Monoclinic Fe2CoPdNi4 from first principles

The starting structure is that of Ni3Fe (Pm-3m), with 1/6 of the Ni replaced by Co and 1/6 of the Ni replaced by Pd in one ordered arrangement.

Method
We optimised the atoms and lattice with plane-wave PBE in VASP, keeping the symmetry. We then ran LAK (VASP) on the result. For comparison we relaxed it with the machine-learned potential MACE-MPA-0.

Computing times, on virtual CPUs of a shared server
Method | k-points | One run
PBE (VASP) | 10×10×11 | 4.1 min on 16 CPUs
LAK (VASP) | 10×10×11 | 20 min on 16 CPUs
MACE-MPA-0 | n/a | under 1 s on 1 CPU
One run is the wall time to compute the 8-atom cell from scratch, at fixed geometry with those k-points, plus any analysis of its bands, orbitals and charges, which differs between methods.

The density of states is a broadened average over interpolated bands, and can be 20% or more from the value at the Fermi level itself. The spins were started parallel, and another order may lie lower. The k-mesh alone can make changes of about 3% in the density of states, so its trend here is hardly resolved.

Structure
The crystal is monoclinic (C2/m). Its primitive cell in JSON:
{"lattice_angstrom": [[-3.5965, 3.5711, -0.0003], [3.5965, 3.5711, -0.0003], [0.0, -3.5652, -3.6606]], "species": ["Fe", "Fe", "Co", "Ni", "Ni", "Ni", "Ni", "Pd"], "fractional": [[0.5, 0.0, 0.0], [0.0, 0.5, 0.0], [0.5, 0.5, 0.0], [0.5, 0.5, 0.5], [0.0, 0.0, 0.0], [0.5, 0.0, 0.5], [0.0, 0.5, 0.5], [0.0, 0.0, 0.5]]}

Properties
Formation energy (eV/atom): PBE gives −0.038, MACE-MPA-0 gives −0.031
Spin moment per atom (μB): PBE gives 1.29, LAK gives 1.43
Volume per atom (Å³): PBE gives 11.75, MACE-MPA-0 gives 11.89
Bulk modulus (GPa): MACE-MPA-0 gives 195
Density of states at E_F (states/eV per atom): PBE gives 0.75, LAK gives 0.39

It has no band gap in PBE, and the states at the Fermi level are mainly Ni d and Co d.

Stability
At 0 K, MACE-MPA-0 finds no imaginary vibration in a supercell of 64 atoms.